Relaxed structures from a DFT study of Cd on Al's site in Al2O3 (R-3c)

They can include metastable forms and reference structures, such as a clean host or a free molecule. Learned potentials proposed many of the starting structures, and made any amorphous part.

A periodic cell (Al31CdO48, charge -1), relaxed in r2SCAN:
80
Lattice="-4.7595 -8.2436 0 -9.5189 0 0 -4.7595 -2.7479 -8.6638" pbc="T T T"
Al -14.276 -8.245 -8.421
Al -9.52 -8.197 -8.44
Al -11.853 -4.144 -8.44
Al -7.178 -4.15 -8.441
O -13.421 -9.588 -7.568
O -8.437 -9.361 -7.623
O -11.162 -8.366 -7.578
O -15.866 -8.314 -7.567
O -13.54 -6.833 -7.568
O -8.771 -6.726 -7.592
O -10.954 -5.528 -7.592
O -6.208 -5.487 -7.577
O -13.402 -4.501 -7.622
O -8.825 -4.237 -7.592
O -11.179 -2.637 -7.578
O -6.71 -2.631 -7.623
Cd -4.757 -2.748 -7.026
Al -11.899 -6.882 -6.74
Al -7.125 -6.869 -6.739
Al -9.524 -2.741 -6.74
Al -9.516 -5.497 -6.261
Al -16.654 -9.602 -6.242
Al -11.913 -9.626 -6.242
Al -14.263 -5.507 -6.242
O -15 -9.728 -5.4
O -12.63 -8.131 -5.4
O -7.862 -8.115 -5.397
O -15.198 -6.877 -5.4
O -10.434 -6.869 -5.415
O -12.611 -5.621 -5.397
O -7.869 -5.606 -5.415
O -10.246 -4.016 -5.415
O -8.076 -2.756 -5.397
O -10.339 -9.675 -5.304
O -5.488 -4.12 -5.304
O -12.723 -2.696 -5.305
Al -14.276 -8.245 -4.571
Al -9.524 -8.242 -4.566
Al -11.891 -4.119 -4.566
Al -7.136 -4.131 -4.566
Al -4.758 -2.75 -4.176
Al -11.897 -6.867 -4.089
Al -7.14 -6.874 -4.089
Al -9.513 -2.75 -4.089
O -8.798 -6.974 -3.257
O -11.155 -5.381 -3.257
O -8.597 -4.136 -3.257
O -10.996 -8.218 -3.206
O -6.212 -8.246 -3.242
O -13.55 -6.985 -3.241
O -6.421 -5.418 -3.206
O -3.823 -4.109 -3.246
O -11.132 -2.856 -3.206
O -6.402 -2.878 -3.245
O -8.788 -1.26 -3.241
O -4.046 -1.26 -3.245
Al -9.517 -5.497 -2.409
Al -4.741 -5.487 -2.42
Al -7.136 -1.394 -2.42
Al -2.394 -1.367 -2.421
Al -14.276 -8.245 -1.914
Al -9.533 -8.247 -1.942
Al -11.89 -4.108 -1.942
Al -7.128 -4.137 -1.942
O -7.892 -8.356 -1.133
O -10.246 -6.756 -1.09
O -12.805 -5.475 -1.134
O -8.062 -5.5 -1.09
O -10.242 -4.236 -1.09
O -5.481 -4.234 -1.085
O -7.853 -2.661 -1.134
O -3.11 -2.634 -1.085
O -5.681 -1.38 -1.085
O -12.636 -8.354 -1.049
O -5.483 -6.77 -1.049
O -10.432 -1.367 -1.049
Al -7.181 -6.879 -0.247
Al -11.881 -6.828 -0.247
Al -9.487 -2.783 -0.246
Al -4.757 -2.75 -0.242

A periodic cell (Al31CdO48, charge +1, atomic moments summing to 1.8 μB), relaxed in r2SCAN:
80
Lattice="-4.7595 -8.2436 0 -9.5189 0 0 -4.7595 -2.7479 -8.6638" pbc="T T T"
Al -9.535 -8.191 -8.454
Al -7.176 -4.165 -8.455
Al -11.839 -4.137 -8.456
Al -14.277 -8.247 -8.445
O -13.394 -9.603 -7.571
O -8.471 -9.42 -7.616
O -11.163 -8.373 -7.573
O -15.894 -8.323 -7.579
O -13.536 -6.803 -7.575
O -8.78 -6.739 -7.594
O -10.96 -5.516 -7.595
O -6.201 -5.484 -7.573
O -13.434 -4.447 -7.618
O -8.809 -4.237 -7.594
O -11.185 -2.633 -7.574
O -6.642 -2.629 -7.615
Cd -4.757 -2.752 -6.843
Al -11.879 -6.873 -6.74
Al -7.142 -6.856 -6.742
Al -9.527 -2.761 -6.74
Al -16.607 -9.576 -6.253
Al -9.517 -5.497 -6.262
Al -11.956 -9.595 -6.247
Al -14.266 -5.563 -6.249
O -14.987 -9.727 -5.41
O -12.638 -8.118 -5.406
O -7.864 -8.125 -5.412
O -15.205 -6.889 -5.407
O -10.437 -6.87 -5.418
O -12.62 -5.612 -5.41
O -7.868 -5.606 -5.419
O -10.246 -4.015 -5.418
O -8.067 -2.752 -5.412
O -10.342 -9.688 -5.301
O -5.472 -4.116 -5.302
O -12.734 -2.682 -5.303
Al -14.277 -8.245 -4.558
Al -9.502 -8.212 -4.56
Al -11.874 -4.151 -4.558
Al -7.174 -4.127 -4.559
Al -11.902 -6.874 -4.09
Al -7.133 -6.875 -4.093
Al -9.517 -2.746 -4.091
Al -4.758 -2.747 -4.05
O -8.787 -6.976 -3.256
O -11.163 -5.39 -3.255
O -8.6 -4.126 -3.256
O -10.985 -8.239 -3.236
O -6.212 -8.244 -3.243
O -13.547 -6.986 -3.242
O -6.407 -5.398 -3.239
O -3.824 -4.122 -3.244
O -11.158 -2.857 -3.238
O -6.413 -2.873 -3.245
O -8.791 -1.263 -3.244
O -4.033 -1.254 -3.243
Al -9.516 -5.497 -2.424
Al -4.743 -5.499 -2.418
Al -7.146 -1.388 -2.419
Al -2.382 -1.363 -2.417
Al -14.277 -8.245 -1.921
Al -9.52 -8.246 -1.932
Al -11.896 -4.119 -1.931
Al -7.133 -4.125 -1.932
O -12.635 -8.36 -1.058
O -7.879 -8.357 -1.112
O -10.24 -6.758 -1.094
O -5.479 -6.767 -1.056
O -12.812 -5.486 -1.114
O -8.06 -5.494 -1.095
O -10.245 -4.237 -1.096
O -5.485 -4.233 -1.093
O -7.86 -2.65 -1.116
O -3.108 -2.639 -1.092
O -10.437 -1.363 -1.056
O -5.678 -1.378 -1.093
Al -11.879 -6.853 -0.276
Al -7.16 -6.865 -0.276
Al -9.511 -2.771 -0.279
Al -4.757 -2.75 -0.25

A periodic cell (Al31CdO48, charge +3), relaxed in r2SCAN:
80
Lattice="-4.7595 -8.2436 0 -9.5189 0 0 -4.7595 -2.7479 -8.6638" pbc="T T T"
Al -9.678 -8.033 -8.492
Al -7.145 -4.199 -8.51
Al -14.31 -8.21 -8.394
Al -11.858 -4.149 -8.449
O -9.876 -10.287 -8.335
O -6.434 -2.481 -7.788
O -13.367 -9.608 -7.592
O -16.009 -8.411 -7.562
O -11.202 -8.302 -7.59
O -8.796 -6.758 -7.573
O -10.933 -5.478 -7.573
O -6.208 -5.47 -7.558
O -13.433 -4.441 -7.596
O -8.752 -4.211 -7.594
O -13.558 -6.784 -7.541
O -11.299 -2.581 -7.52
Al -7.15 -6.856 -6.737
Al -11.893 -6.808 -6.709
Al -9.46 -2.765 -6.716
Cd -4.404 -2.741 -6.627
Al -11.893 -9.51 -6.225
Al -14.274 -5.544 -6.208
Al -9.496 -5.493 -6.232
Al -16.416 -9.563 -6.048
O -7.887 -8.172 -5.46
O -7.947 -2.744 -5.489
O -14.827 -9.732 -5.381
O -10.25 -9.671 -5.366
O -12.603 -8.083 -5.389
O -15.204 -6.918 -5.416
O -10.421 -6.847 -5.396
O -12.596 -5.581 -5.377
O -7.84 -5.623 -5.409
O -10.186 -3.994 -5.401
O -5.426 -4.12 -5.239
O -12.565 -2.631 -5.113
Al -7.129 -4.115 -4.591
Al -14.219 -8.216 -4.54
Al -9.499 -8.205 -4.543
Al -11.796 -4.158 -4.488
Al -11.871 -6.867 -4.074
Al -7.116 -6.88 -4.093
Al -9.466 -2.74 -4.052
Al -4.728 -2.768 -3.971
O -6.204 -8.29 -3.292
O -8.756 -6.977 -3.251
O -8.563 -4.121 -3.269
O -10.965 -8.235 -3.23
O -13.532 -6.983 -3.225
O -11.158 -5.406 -3.187
O -6.391 -5.418 -3.208
O -3.774 -4.133 -3.167
O -11.078 -2.887 -3.167
O -6.396 -2.858 -3.232
O -8.746 -1.25 -3.234
O -4.038 -1.254 -3.21
Al -4.728 -5.484 -2.461
Al -9.49 -5.487 -2.418
Al -7.119 -1.373 -2.411
Al -2.368 -1.395 -2.439
Al -14.276 -8.288 -1.953
Al -9.502 -8.257 -1.949
Al -11.891 -4.131 -1.875
Al -7.144 -4.08 -1.947
O -5.724 -6.712 -1.302
O -7.883 -8.378 -1.104
O -10.181 -6.764 -1.083
O -8.105 -5.414 -1.101
O -5.493 -4.17 -1.115
O -3.119 -2.657 -1.076
O -7.866 -2.624 -1.099
O -10.441 -1.383 -1.074
O -5.693 -1.332 -1.061
O -12.649 -8.321 -1.027
O -12.927 -5.598 -0.954
O -10.283 -4.26 -1.024
Al -11.766 -6.887 -0.33
Al -7.349 -6.815 -0.345
Al -9.512 -2.774 -0.257
Al -4.759 -2.687 -0.238

A periodic cell (Al31CdO48, atomic moments summing to 0.9 μB), relaxed in r2SCAN:
80
Lattice="-4.7595 -8.2436 0 -9.5189 0 0 -4.7595 -2.7479 -8.6638" pbc="T T T"
Al -11.843 -4.139 -8.451
Al -14.278 -8.245 -8.435
Al -9.525 -8.196 -8.447
Al -7.179 -4.153 -8.447
O -13.407 -9.59 -7.569
O -8.448 -9.394 -7.623
O -11.161 -8.369 -7.576
O -15.879 -8.314 -7.576
O -13.539 -6.81 -7.571
O -8.776 -6.732 -7.592
O -10.96 -5.52 -7.593
O -6.205 -5.484 -7.574
O -13.422 -4.474 -7.622
O -8.82 -4.236 -7.593
O -11.181 -2.634 -7.576
O -6.679 -2.63 -7.623
Cd -4.758 -2.75 -6.923
Al -11.887 -6.878 -6.738
Al -7.135 -6.862 -6.741
Al -9.525 -2.749 -6.739
Al -11.937 -9.612 -6.252
Al -9.516 -5.496 -6.262
Al -16.631 -9.593 -6.245
Al -14.269 -5.535 -6.239
O -14.994 -9.726 -5.405
O -12.633 -8.126 -5.404
O -7.864 -8.12 -5.406
O -15.201 -6.884 -5.402
O -10.435 -6.869 -5.416
O -12.615 -5.617 -5.405
O -7.868 -5.607 -5.417
O -10.245 -4.015 -5.416
O -8.072 -2.754 -5.404
O -10.339 -9.684 -5.31
O -5.479 -4.12 -5.3
O -12.727 -2.692 -5.3
Al -14.275 -8.246 -4.563
Al -9.512 -8.227 -4.563
Al -11.881 -4.133 -4.561
Al -7.153 -4.13 -4.561
Al -11.9 -6.87 -4.09
Al -7.136 -6.874 -4.09
Al -4.753 -2.752 -4.113
Al -9.515 -2.748 -4.09
O -8.793 -6.976 -3.257
O -11.159 -5.385 -3.257
O -8.597 -4.131 -3.256
O -10.992 -8.231 -3.224
O -6.212 -8.246 -3.242
O -13.549 -6.985 -3.241
O -6.415 -5.41 -3.219
O -3.823 -4.116 -3.244
O -11.141 -2.857 -3.217
O -6.405 -2.875 -3.246
O -8.789 -1.262 -3.242
O -4.041 -1.258 -3.247
Al -9.516 -5.497 -2.418
Al -4.742 -5.492 -2.418
Al -7.14 -1.392 -2.421
Al -2.389 -1.366 -2.42
Al -14.277 -8.245 -1.917
Al -9.528 -8.247 -1.938
Al -11.892 -4.113 -1.937
Al -7.13 -4.133 -1.936
O -12.635 -8.358 -1.052
O -7.888 -8.356 -1.126
O -10.244 -6.757 -1.093
O -5.48 -6.77 -1.051
O -12.808 -5.479 -1.125
O -8.062 -5.497 -1.091
O -10.243 -4.237 -1.093
O -5.484 -4.233 -1.088
O -7.857 -2.655 -1.125
O -3.109 -2.636 -1.088
O -10.434 -1.364 -1.051
O -5.679 -1.38 -1.09
Al -7.17 -6.874 -0.261
Al -11.88 -6.839 -0.262
Al -9.504 -2.775 -0.268
Al -4.757 -2.75 -0.245

A periodic cell (Al31CdO48, charge +2, atomic moments summing to 0.9 μB), relaxed in r2SCAN:
80
Lattice="-4.7595 -8.2436 0 -9.5189 0 0 -4.7595 -2.7479 -8.6638" pbc="T T T"
Al -14.279 -8.247 -8.458
Al -9.538 -8.188 -8.455
Al -7.18 -4.163 -8.454
Al -11.831 -4.133 -8.456
O -13.393 -9.599 -7.567
O -8.472 -9.428 -7.612
O -11.164 -8.374 -7.571
O -15.898 -8.32 -7.579
O -13.534 -6.787 -7.572
O -8.782 -6.741 -7.588
O -10.961 -5.511 -7.594
O -6.197 -5.48 -7.567
O -13.443 -4.435 -7.611
O -8.81 -4.236 -7.595
O -11.189 -2.628 -7.571
O -6.636 -2.627 -7.609
Cd -4.754 -2.752 -6.812
Al -11.868 -6.87 -6.738
Al -7.147 -6.849 -6.738
Al -9.531 -2.765 -6.736
Al -9.517 -5.494 -6.259
Al -16.598 -9.571 -6.247
Al -11.968 -9.59 -6.25
Al -14.273 -5.574 -6.236
O -14.985 -9.725 -5.41
O -12.643 -8.114 -5.407
O -7.864 -8.124 -5.414
O -15.21 -6.894 -5.405
O -10.436 -6.869 -5.417
O -12.623 -5.612 -5.413
O -7.867 -5.602 -5.419
O -10.247 -4.013 -5.418
O -8.066 -2.749 -5.415
O -10.338 -9.691 -5.307
O -5.47 -4.116 -5.293
O -12.731 -2.681 -5.291
Al -14.279 -8.245 -4.552
Al -9.492 -8.201 -4.557
Al -11.87 -4.16 -4.554
Al -7.183 -4.124 -4.555
Al -11.907 -6.875 -4.09
Al -7.133 -6.876 -4.09
Al -9.518 -2.744 -4.093
Al -4.754 -2.749 -4.013
O -8.786 -6.976 -3.255
O -11.164 -5.394 -3.255
O -8.601 -4.122 -3.253
O -10.987 -8.25 -3.248
O -6.213 -8.243 -3.242
O -13.549 -6.987 -3.241
O -6.403 -5.395 -3.244
O -3.823 -4.128 -3.24
O -11.163 -2.855 -3.241
O -6.416 -2.872 -3.241
O -8.793 -1.265 -3.244
O -4.032 -1.25 -3.24
Al -9.517 -5.497 -2.43
Al -4.742 -5.502 -2.413
Al -7.152 -1.389 -2.416
Al -2.381 -1.359 -2.413
Al -14.28 -8.244 -1.923
Al -9.517 -8.248 -1.928
Al -11.901 -4.121 -1.926
Al -7.134 -4.121 -1.927
O -12.636 -8.364 -1.06
O -7.88 -8.352 -1.104
O -10.242 -6.759 -1.097
O -5.476 -6.768 -1.055
O -12.813 -5.49 -1.107
O -8.06 -5.491 -1.095
O -10.249 -4.236 -1.099
O -5.487 -4.232 -1.092
O -7.87 -2.647 -1.107
O -3.109 -2.639 -1.088
O -10.442 -1.358 -1.055
O -5.681 -1.379 -1.094
Al -11.879 -6.858 -0.285
Al -7.153 -6.86 -0.282
Al -9.526 -2.763 -0.294
Al -4.758 -2.749 -0.252

A periodic cell (Al31CdO48, charge -3), relaxed in r2SCAN:
80
Lattice="-4.7595 -8.2436 0 -9.5189 0 0 -4.7595 -2.7479 -8.6638" pbc="T T T"
Al -14.286 -8.248 -8.437
Al -9.534 -8.2 -8.433
Al -7.179 -4.158 -8.436
Al -11.858 -4.142 -8.432
O -13.478 -9.564 -7.568
O -11.184 -8.363 -7.571
O -15.834 -8.293 -7.571
O -13.55 -6.894 -7.564
O -8.774 -6.711 -7.588
O -10.939 -5.548 -7.59
O -6.213 -5.51 -7.573
O -8.85 -4.252 -7.59
O -11.171 -2.631 -7.572
O -8.371 -9.203 -7.535
O -13.283 -4.674 -7.51
Cd -4.768 -2.766 -7.512
O -6.914 -2.65 -7.525
Al -11.927 -6.88 -6.733
Al -7.126 -6.892 -6.732
Al -9.516 -2.733 -6.734
Al -9.524 -5.503 -6.272
Al -16.684 -9.623 -6.22
Al -11.898 -9.64 -6.216
Al -14.27 -5.492 -6.211
O -15.024 -9.727 -5.371
O -12.638 -8.155 -5.37
O -7.849 -8.103 -5.363
O -15.194 -6.876 -5.372
O -10.434 -6.875 -5.418
O -12.612 -5.662 -5.352
O -7.881 -5.607 -5.417
O -10.257 -4.031 -5.419
O -8.114 -2.75 -5.358
O -10.312 -9.677 -5.349
O -5.519 -4.102 -5.346
O -12.744 -2.736 -5.348
Al -9.525 -8.256 -4.58
Al -11.906 -4.129 -4.577
Al -7.143 -4.128 -4.576
Al -14.285 -8.251 -4.463
Al -4.765 -2.757 -4.283
Al -11.91 -6.886 -4.074
Al -7.136 -6.879 -4.076
Al -9.529 -2.746 -4.076
O -8.797 -6.973 -3.251
O -8.614 -4.138 -3.251
O -3.846 -4.124 -3.269
O -11.173 -2.898 -3.254
O -6.41 -2.866 -3.267
O -4.04 -1.273 -3.27
O -10.959 -8.235 -3.25
O -6.234 -8.244 -3.221
O -13.546 -6.985 -3.219
O -11.159 -5.398 -3.248
O -6.442 -5.382 -3.246
O -8.798 -1.278 -3.215
Al -9.523 -5.503 -2.402
Al -4.763 -5.495 -2.437
Al -7.134 -1.385 -2.437
Al -2.397 -1.389 -2.443
Al -9.534 -8.26 -1.949
Al -11.907 -4.114 -1.949
Al -7.131 -4.13 -1.947
Al -14.284 -8.262 -1.563
O -12.443 -8.335 -1.165
O -5.596 -6.619 -1.154
O -10.533 -1.56 -1.175
O -7.9 -8.369 -1.132
O -10.241 -6.757 -1.097
O -12.817 -5.476 -1.133
O -8.075 -5.496 -1.096
O -10.252 -4.253 -1.095
O -5.493 -4.205 -1.089
O -7.857 -2.659 -1.131
O -3.151 -2.664 -1.091
O -5.655 -1.4 -1.089
Al -7.211 -6.885 -0.208
Al -11.878 -6.813 -0.214
Al -9.485 -2.799 -0.207
Al -4.765 -2.755 -0.238

A periodic cell (Al31CdO48, charge -2, atomic moments summing to 0.7 μB), relaxed in r2SCAN:
80
Lattice="-4.7595 -8.2436 0 -9.5189 0 0 -4.7595 -2.7479 -8.6638" pbc="T T T"
Al -14.276 -8.245 -8.426
Al -9.523 -8.199 -8.432
Al -7.174 -4.153 -8.433
Al -11.852 -4.14 -8.432
O -13.45 -9.571 -7.563
O -8.375 -9.253 -7.598
O -11.173 -8.356 -7.579
O -15.837 -8.297 -7.564
O -13.542 -6.866 -7.563
O -8.771 -6.712 -7.59
O -10.944 -5.534 -7.589
O -6.212 -5.502 -7.579
O -13.34 -4.607 -7.599
O -8.835 -4.242 -7.59
O -11.164 -2.631 -7.579
O -6.836 -2.631 -7.599
Cd -4.758 -2.749 -7.194
Al -11.91 -6.879 -6.738
Al -7.123 -6.879 -6.738
Al -9.517 -2.734 -6.738
Al -9.517 -5.497 -6.265
Al -16.664 -9.611 -6.238
Al -11.899 -9.63 -6.238
Al -14.265 -5.493 -6.238
O -15.006 -9.726 -5.387
O -12.63 -8.138 -5.387
O -7.85 -8.107 -5.379
O -15.193 -6.873 -5.388
O -10.432 -6.868 -5.412
O -12.609 -5.637 -5.378
O -7.871 -5.605 -5.412
O -10.247 -4.019 -5.412
O -8.09 -2.749 -5.379
O -10.335 -9.669 -5.301
O -5.495 -4.122 -5.299
O -12.718 -2.702 -5.299
Al -14.276 -8.245 -4.552
Al -9.52 -8.245 -4.569
Al -11.895 -4.119 -4.568
Al -7.135 -4.127 -4.568
Al -4.756 -2.749 -4.219
Al -11.898 -6.874 -4.086
Al -7.134 -6.872 -4.086
Al -9.518 -2.747 -4.085
O -8.796 -6.971 -3.258
O -11.154 -5.382 -3.258
O -8.6 -4.137 -3.258
O -10.988 -8.22 -3.21
O -6.211 -8.244 -3.231
O -13.548 -6.986 -3.231
O -6.424 -5.409 -3.211
O -3.824 -4.111 -3.248
O -11.138 -2.862 -3.211
O -6.401 -2.876 -3.249
O -8.792 -1.26 -3.231
O -4.044 -1.26 -3.249
Al -9.517 -5.498 -2.408
Al -4.742 -5.484 -2.42
Al -7.133 -1.396 -2.421
Al -2.396 -1.37 -2.42
Al -14.276 -8.244 -1.864
Al -9.536 -8.248 -1.946
Al -11.89 -4.105 -1.946
Al -7.124 -4.138 -1.946
O -12.592 -8.351 -1.077
O -7.9 -8.358 -1.145
O -10.246 -6.753 -1.096
O -5.509 -6.734 -1.077
O -12.801 -5.468 -1.145
O -8.065 -5.501 -1.096
O -10.238 -4.239 -1.096
O -5.48 -4.227 -1.084
O -7.85 -2.668 -1.146
O -3.117 -2.638 -1.085
O -10.451 -1.407 -1.079
O -5.674 -1.385 -1.085
Al -7.194 -6.884 -0.235
Al -11.879 -6.815 -0.235
Al -9.477 -2.791 -0.235
Al -4.757 -2.749 -0.236

A periodic cell (Al75CdO114, charge -1), relaxed in r2SCAN:
190
Lattice="7.1392 9.6176 4.3319 11.8987 -1.3739 -4.3319 -4.7595 10.9915 -4.3319" pbc="T T T"
O 8.014 7.852 -7.626
O 5.173 9.743 -7.626
O 8.231 11.257 -7.626
Cd 7.139 9.618 -7.034
Al 7.148 6.859 -6.239
Al 4.745 10.989 -6.239
Al 9.524 11.005 -6.239
O 8.798 4.219 -5.406
O 6.213 5.478 -5.414
O 10.982 5.492 -5.42
O 8.806 6.74 -5.402
O 4.021 6.753 -5.411
O 11.179 8.35 -5.411
O 1.645 8.352 -5.42
O 3.813 9.612 -5.402
O 1.634 10.881 -5.406
O 11.187 10.885 -5.414
O 4.017 12.489 -5.414
O 8.798 12.5 -5.402
O 6.217 13.75 -5.411
O 10.985 13.753 -5.406
O 8.79 15.008 -5.42
O 6.404 8.249 -5.303
O 8.691 9.665 -5.304
O 6.322 10.938 -5.304
Al 7.143 4.123 -4.573
Al 11.903 4.139 -4.575
Al 0.013 8.231 -4.575
Al 4.759 8.235 -4.559
Al 9.527 8.248 -4.559
Al 2.379 12.362 -4.573
Al 7.132 12.37 -4.559
Al 11.896 12.368 -4.573
Al 9.502 16.482 -4.575
Al 7.139 9.617 -4.166
Al 11.895 1.429 -4.107
Al 4.762 5.492 -4.093
Al 9.517 5.497 -4.093
Al -2.33 9.593 -4.107
Al 2.382 9.618 -4.093
Al 11.9 9.621 -4.093
Al 4.755 13.739 -4.093
Al 9.518 13.737 -4.093
Al 11.853 17.83 -4.107
O 7.865 2.869 -3.251
O 12.634 2.904 -3.26
O 5.681 4.119 -3.25
O 10.438 4.126 -3.251
O 3.109 5.385 -3.256
O 12.627 5.401 -3.256
O 0.743 6.973 -3.256
O -1.422 8.215 -3.26
O 12.82 8.244 -3.255
O 0.734 9.506 -3.251
O 12.63 11.104 -3.25
O 0.933 12.363 -3.251
O 3.106 13.63 -3.25
O 12.62 13.62 -3.251
O 5.489 15.224 -3.256
O 10.245 15.22 -3.251
O 8.047 16.479 -3.256
O 10.205 17.733 -3.26
O 7.976 0.057 -3.235
O 10.246 1.263 -3.247
O 7.866 5.389 -3.247
O 5.468 6.958 -3.214
O 10.253 6.977 -3.247
O 3.296 8.241 -3.247
O 8.071 8.249 -3.232
O 5.488 9.495 -3.232
O 10.278 9.5 -3.214
O -1.65 11.104 -3.247
O 3.114 11.103 -3.247
O 7.859 11.109 -3.232
O 5.671 12.395 -3.214
O 10.438 12.361 -3.246
O 7.869 13.634 -3.247
O -1.559 13.673 -3.235
O 15.001 15.123 -3.236
O 12.821 16.486 -3.246
Al 9.518 2.747 -2.405
Al 14.289 2.747 -2.414
Al 4.756 2.754 -2.406
Al -2.385 6.861 -2.414
Al 2.385 6.87 -2.409
Al 7.138 6.881 -2.412
Al 11.895 6.874 -2.409
Al -0.001 10.993 -2.405
Al 4.77 10.987 -2.412
Al 9.51 10.985 -2.412
Al 14.275 10.985 -2.406
Al 2.387 15.114 -2.406
Al 7.137 15.108 -2.409
Al 11.9 15.113 -2.405
Al 9.514 19.244 -2.414
Al 4.754 0.004 -1.929
Al 2.389 4.14 -1.943
Al 7.139 4.129 -1.928
Al 11.899 4.125 -1.931
Al 0.003 8.242 -1.931
Al 4.765 8.246 -1.925
Al 9.514 8.247 -1.925
Al 14.258 8.243 -1.943
Al 2.386 12.362 -1.928
Al 7.138 12.359 -1.925
Al 11.893 12.361 -1.928
Al 16.657 12.359 -1.929
Al 0.006 16.489 -1.929
Al 4.77 16.47 -1.943
Al 9.516 16.486 -1.931
O 4.037 1.494 -1.087
O 1.471 2.78 -1.135
O 6.222 2.75 -1.084
O -0.727 4.019 -1.086
O 4.04 4.023 -1.095
O 8.788 4.017 -1.087
O 1.654 5.616 -1.089
O 6.415 5.611 -1.078
O 11.169 5.607 -1.091
O 15.921 5.604 -1.086
O 3.837 6.875 -1.079
O 8.598 6.871 -1.08
O 13.347 6.868 -1.089
O 1.651 8.133 -1.091
O 6.412 8.131 -1.071
O 11.165 8.13 -1.079
O 15.895 8.127 -1.135
O 4.032 9.727 -1.079
O 8.79 9.731 -1.071
O 13.534 9.73 -1.095
O 1.465 10.99 -1.087
O 6.215 10.991 -1.071
O 10.971 10.993 -1.078
O 15.725 10.993 -1.087
O 4.032 12.248 -1.078
O 8.788 12.254 -1.079
O 13.545 12.257 -1.084
O 1.651 13.846 -1.084
O 6.415 13.848 -1.079
O 11.165 13.845 -1.087
O 3.844 15.099 -1.095
O 8.598 15.112 -1.091
O 1.655 16.366 -1.086
O 6.417 16.369 -1.089
O 4.052 17.945 -1.135
O 6.224 19.229 -1.086
Al 2.402 1.423 -0.244
Al 4.763 5.503 -0.243
Al 9.52 5.498 -0.249
Al 2.381 9.615 -0.248
Al 7.139 9.617 -0.237
Al 11.891 9.616 -0.243
Al 16.604 9.612 -0.244
Al 4.764 13.733 -0.243
Al 9.516 13.739 -0.248
Al 2.411 17.818 -0.244
Al 4.79 2.763 0.241
Al 2.381 6.871 0.235
Al 7.143 6.869 0.242
Al 11.897 6.87 0.235
Al 4.757 10.988 0.242
Al 9.517 10.995 0.242
Al 14.25 11.011 0.241
Al 2.377 15.079 0.241
Al 7.14 15.111 0.235
O 5.507 4.249 1.078
O 3.309 5.504 1.082
O 8.065 5.488 1.073
O 5.492 6.769 1.089
O 10.255 6.754 1.069
O 3.102 8.351 1.069
O 7.865 8.357 1.089
O 12.617 8.357 1.082
O 5.685 9.619 1.09
O 10.43 9.615 1.089
O 3.1 10.88 1.073
O 7.867 10.876 1.09
O 12.605 10.888 1.078
O 5.496 12.468 1.089
O 10.252 12.484 1.073
O 3.306 13.716 1.078
O 8.061 13.747 1.069
O 5.492 14.992 1.082
Al 9.516 8.228 1.92
Al 4.748 8.254 1.92
Al 7.154 12.37 1.92
Al 7.139 9.617 2.42
O 6.221 8.246 3.279
O 8.785 9.508 3.279
O 6.411 11.098 3.279
